Relaxed structures: RhAl

Hydrostatic pressure was applied to RhAl. The atoms and the lattice relaxed at each pressure.

RhAl (Pm-3m), at 1.5 GPa, relaxed in PBEsol (VASP):
{"group": "Pm-3m", "cell": {"a": 2.965}, "sites": [["Al", "1a", 0, 0, 0], ["Rh", "1b", 0.5, 0.5, 0.5]]}

RhAl (Pm-3m), at 1.5 GPa, relaxed in r2SCAN (VASP):
{"group": "Pm-3m", "cell": {"a": 2.971}, "sites": [["Al", "1a", 0, 0, 0], ["Rh", "1b", 0.5, 0.5, 0.5]]}

RhAl (Pm-3m), at 1.5 GPa, relaxed in LDA (SIESTA):
{"group": "Pm-3m", "cell": {"a": 2.948}, "sites": [["Al", "1a", 0, 0, 0], ["Rh", "1b", 0.5, 0.5, 0.5]]}

RhAl (Pm-3m), at 3 GPa, relaxed in PBEsol (VASP):
{"group": "Pm-3m", "cell": {"a": 2.959}, "sites": [["Al", "1a", 0, 0, 0], ["Rh", "1b", 0.5, 0.5, 0.5]]}

RhAl (Pm-3m), at 3 GPa, relaxed in LDA (SIESTA):
{"group": "Pm-3m", "cell": {"a": 2.941}, "sites": [["Al", "1a", 0, 0, 0], ["Rh", "1b", 0.5, 0.5, 0.5]]}

RhAl (Pm-3m), at 6 GPa, relaxed in PBEsol (VASP):
{"group": "Pm-3m", "cell": {"a": 2.946}, "sites": [["Al", "1a", 0, 0, 0], ["Rh", "1b", 0.5, 0.5, 0.5]]}

RhAl (Pm-3m), at 6 GPa, relaxed in LDA (Quantum ESPRESSO):
{"group": "Pm-3m", "cell": {"a": 2.926}, "sites": [["Al", "1a", 0, 0, 0], ["Rh", "1b", 0.5, 0.5, 0.5]]}
